Relaxed structures: InSb

Films of InSb with (11-20) faces were cut to different thicknesses. Each has the bulk's composition, and bare surfaces. The in-plane lattice was held at the bulk's, and all atoms relaxed.

The (11-20) surface of InSb (P63mc), 4.5 Å film, relaxed in LDA (VASP):
8
Lattice="7.4984 0 0 0 7.8901 0 0 0 15.2717" pbc="T T F"
Sb 4.814 1.184 6.192
Sb 1.065 6.706 6.192
In 7.334 1.035 7.328
In 3.584 6.855 7.328
In 3.584 2.91 7.944
In 7.334 4.98 7.944
Sb 1.065 2.761 9.08
Sb 4.814 5.129 9.08

The (11-20) surface of InSb (P63mc), 6.8 Å film, relaxed in LDA (VASP):
12
Lattice="7.4984 0 0 0 7.8901 0 0 0 17.5434" pbc="T T F"
Sb 4.693 1.497 6.238
Sb 0.943 6.393 6.238
In 7.303 0.919 6.977
In 3.554 6.971 6.977
In 3.9 2.464 8.772
Sb 1.054 2.695 8.772
Sb 4.803 5.195 8.772
In 0.15 5.426 8.772
In 7.303 0.919 10.566
In 3.554 6.971 10.566
Sb 4.693 1.497 11.306
Sb 0.943 6.393 11.306

The (11-20) surface of InSb (P63mc), 9.1 Å film, relaxed in LDA (VASP):
16
Lattice="7.4984 0 0 0 7.8901 0 0 0 19.8152" pbc="T T F"
Sb 4.685 1.444 6.226
Sb 0.935 6.446 6.226
In 7.254 0.899 7.095
In 3.504 6.992 7.095
In 3.84 2.54 8.664
In 0.091 5.35 8.664
Sb 1.019 2.682 8.81
Sb 4.768 5.208 8.81
Sb 4.768 1.263 11.005
Sb 1.019 6.627 11.005
In 0.091 1.405 11.151
In 3.84 6.485 11.151
In 3.504 3.047 12.72
In 7.254 4.844 12.72
Sb 0.935 2.501 13.589
Sb 4.685 5.389 13.589

The (11-20) surface of InSb (P63mc), 11.4 Å film, relaxed in LDA (VASP):
20
Lattice="7.4984 0 0 0 7.8901 0 0 0 22.0869" pbc="T T F"
Sb 4.657 1.468 6.246
Sb 0.908 6.422 6.246
In 7.231 0.889 7.066
In 3.482 7.001 7.066
In 3.819 2.542 8.698
In 0.07 5.348 8.698
Sb 1.003 2.686 8.762
Sb 4.752 5.205 8.762
In 0.071 1.34 11.043
Sb 4.75 1.31 11.043
Sb 1.001 6.58 11.043
In 3.82 6.55 11.043
Sb 1.003 2.686 13.325
Sb 4.752 5.205 13.325
In 3.819 2.542 13.389
In 0.07 5.348 13.389
In 7.231 0.889 15.021
In 3.482 7.001 15.021
Sb 4.657 1.468 15.841
Sb 0.908 6.422 15.841
